Relaxed structures: SrRuO3

In SrRuO3 at 15 GPa, every Ru atom was replaced by Nb, Sn or Hf. Each began in the structure of SrRuO3, and the atoms and the lattice relaxed at 15 GPa within its symmetry.

SrRuO3 (P63mc), at 15 GPa, relaxed in vdW-DF2 (VASP):
{"group": "P6_3mc", "cell": {"a": 5.371, "c": 5.03}, "sites": [["O", "6c", 0.1696, 0.3392, 0.3816], ["Ru", "2a", 0, 0, 0.1336], ["Sr", "2b", "1/3", "2/3", 0.926]]}

SrRuO3 (P63mc), at 15 GPa, relaxed in r2SCAN+rVV10+SOC (our DFT code):
{"group": "P6_3mc", "cell": {"a": 5.236, "c": 4.884}, "sites": [["O", "6c", 0.1697, 0.3394, 0.3867], ["Ru", "2a", 0, 0, 0.1375], ["Sr", "2b", "1/3", "2/3", 0.9067]]}

SrRuO3 (P63mc), at 15 GPa, relaxed in HSEsol (our DFT code):
{"group": "P6_3mc", "cell": {"a": 5.207, "c": 4.87}, "sites": [["O", "6c", 0.1676, 0.3352, 0.3796], ["Ru", "2a", 0, 0, 0.1316], ["Sr", "2b", "1/3", "2/3", 0.9338]]}

SrNbO3 (P63mc), at 15 GPa, relaxed in r2SCAN (our DFT code):
{"group": "P6_3mc", "cell": {"a": 5.484, "c": 4.857}, "sites": [["Nb", "2a", 0, 0, 0.1324], ["O", "6c", 0.1713, 0.3427, 0.3785], ["Sr", "2b", "1/3", "2/3", 0.9363]]}

SrNbO3 (P63mc), at 15 GPa, relaxed in PBEsol (our DFT code):
{"group": "P6_3mc", "cell": {"a": 5.432, "c": 4.854}, "sites": [["Nb", "2a", 0, 0, 0.1312], ["O", "6c", 0.1723, 0.3447, 0.3777], ["Sr", "2b", "1/3", "2/3", 0.9401]]}

SrNbO3 (P63mc), at 15 GPa, relaxed in vdW-DF2 (VASP):
{"group": "P6_3mc", "cell": {"a": 5.583, "c": 4.964}, "sites": [["Nb", "2a", 0, 0, 0.1316], ["O", "6c", 0.1711, 0.3421, 0.3769], ["Sr", "2b", "1/3", "2/3", 0.9421]]}

SrNbO3 (P63mc), at 15 GPa, relaxed in r2SCAN+rVV10+SOC (our DFT code):
{"group": "P6_3mc", "cell": {"a": 5.457, "c": 4.837}, "sites": [["Nb", "2a", 0, 0, 0.1346], ["O", "6c", 0.1723, 0.3446, 0.3817], ["Sr", "2b", "1/3", "2/3", 0.9246]]}

SrNbO3 (P63mc), at 15 GPa, relaxed in HSE06 (our DFT code):
{"group": "P6_3mc", "cell": {"a": 5.488, "c": 4.863}, "sites": [["Nb", "2a", 0, 0, 0.1291], ["O", "6c", 0.1696, 0.3392, 0.3753], ["Sr", "2b", "1/3", "2/3", 0.9492]]}

SrNbO3 (P63mc), at 15 GPa, relaxed in HSEsol (our DFT code):
{"group": "P6_3mc", "cell": {"a": 5.435, "c": 4.836}, "sites": [["Nb", "2a", 0, 0, 0.1296], ["O", "6c", 0.1706, 0.3411, 0.3761], ["Sr", "2b", "1/3", "2/3", 0.9464]]}

SrSnO3 (P63mc), at 15 GPa, relaxed in r2SCAN (our DFT code):
{"group": "P6_3mc", "cell": {"a": 5.401, "c": 5.27}, "sites": [["O", "6c", 0.1667, 0.3333, 0.369], ["Sn", "2a", 0, 0, 0.1213], ["Sr", "2b", "1/3", "2/3", 0.9759]]}

SrSnO3 (P63mc), at 15 GPa, relaxed in PBEsol (our DFT code):
{"group": "P6_3mc", "cell": {"a": 5.365, "c": 5.274}, "sites": [["O", "6c", 0.1686, 0.3372, 0.3686], ["Sn", "2a", 0, 0, 0.1211], ["Sr", "2b", "1/3", "2/3", 0.9776]]}

SrSnO3 (P63mc), at 15 GPa, relaxed in vdW-DF2 (VASP):
{"group": "P6_3mc", "cell": {"a": 5.504, "c": 5.402}, "sites": [["O", "6c", 0.1679, 0.3358, 0.3687], ["Sn", "2a", 0, 0, 0.1216], ["Sr", "2b", "1/3", "2/3", 0.9765]]}

SrSnO3 (P63mc), at 15 GPa, relaxed in r2SCAN+rVV10+SOC (our DFT code):
{"group": "P6_3mc", "cell": {"a": 5.376, "c": 5.253}, "sites": [["O", "6c", 0.1675, 0.3351, 0.3703], ["Sn", "2a", 0, 0, 0.1226], ["Sr", "2b", "1/3", "2/3", 0.9708]]}

SrSnO3 (P63mc), at 15 GPa, relaxed in HSE06 (our DFT code):
{"group": "P6_3mc", "cell": {"a": 5.406, "c": 5.273}, "sites": [["O", "6c", 0.1654, 0.3309, 0.3673], ["Sn", "2a", 0, 0, 0.1197], ["Sr", "2b", "1/3", "2/3", 0.9827]]}

SrSnO3 (P63mc), at 15 GPa, relaxed in HSEsol (our DFT code):
{"group": "P6_3mc", "cell": {"a": 5.353, "c": 5.244}, "sites": [["O", "6c", 0.1663, 0.3326, 0.3677], ["Sn", "2a", 0, 0, 0.1201], ["Sr", "2b", "1/3", "2/3", 0.981]]}

SrHfO3 (P63mc), at 15 GPa, relaxed in r2SCAN (our DFT code):
{"group": "P6_3mc", "cell": {"a": 5.413, "c": 5.341}, "sites": [["Hf", "2a", 0, 0, 0.1241], ["O", "6c", 0.1659, 0.3318, 0.3678], ["Sr", "2b", "1/3", "2/3", 0.9768]]}

SrHfO3 (P63mc), at 15 GPa, relaxed in PBEsol (our DFT code):
{"group": "P6_3mc", "cell": {"a": 5.369, "c": 5.322}, "sites": [["Hf", "2a", 0, 0, 0.124], ["O", "6c", 0.1673, 0.3347, 0.3681], ["Sr", "2b", "1/3", "2/3", 0.9762]]}

SrHfO3 (P63mc), at 15 GPa, relaxed in vdW-DF2 (VASP):
{"group": "P6_3mc", "cell": {"a": 5.508, "c": 5.431}, "sites": [["Hf", "2a", 0, 0, 0.1236], ["O", "6c", 0.1653, 0.3307, 0.3672], ["Sr", "2b", "1/3", "2/3", 0.9792]]}

SrHfO3 (P63mc), at 15 GPa, relaxed in r2SCAN+rVV10+SOC (our DFT code):
{"group": "P6_3mc", "cell": {"a": 5.384, "c": 5.322}, "sites": [["Hf", "2a", 0, 0, 0.1253], ["O", "6c", 0.1667, 0.3335, 0.3692], ["Sr", "2b", "1/3", "2/3", 0.9714]]}

SrHfO3 (P63mc), at 15 GPa, relaxed in HSE06 (our DFT code):
{"group": "P6_3mc", "cell": {"a": 5.428, "c": 5.359}, "sites": [["Hf", "2a", 0, 0, 0.1217], ["O", "6c", 0.1648, 0.3296, 0.3658], ["Sr", "2b", "1/3", "2/3", 0.9853]]}

SrHfO3 (P63mc), at 15 GPa, relaxed in HSEsol (our DFT code):
{"group": "P6_3mc", "cell": {"a": 5.371, "c": 5.327}, "sites": [["Hf", "2a", 0, 0, 0.1224], ["O", "6c", 0.1658, 0.3315, 0.3666], ["Sr", "2b", "1/3", "2/3", 0.9819]]}
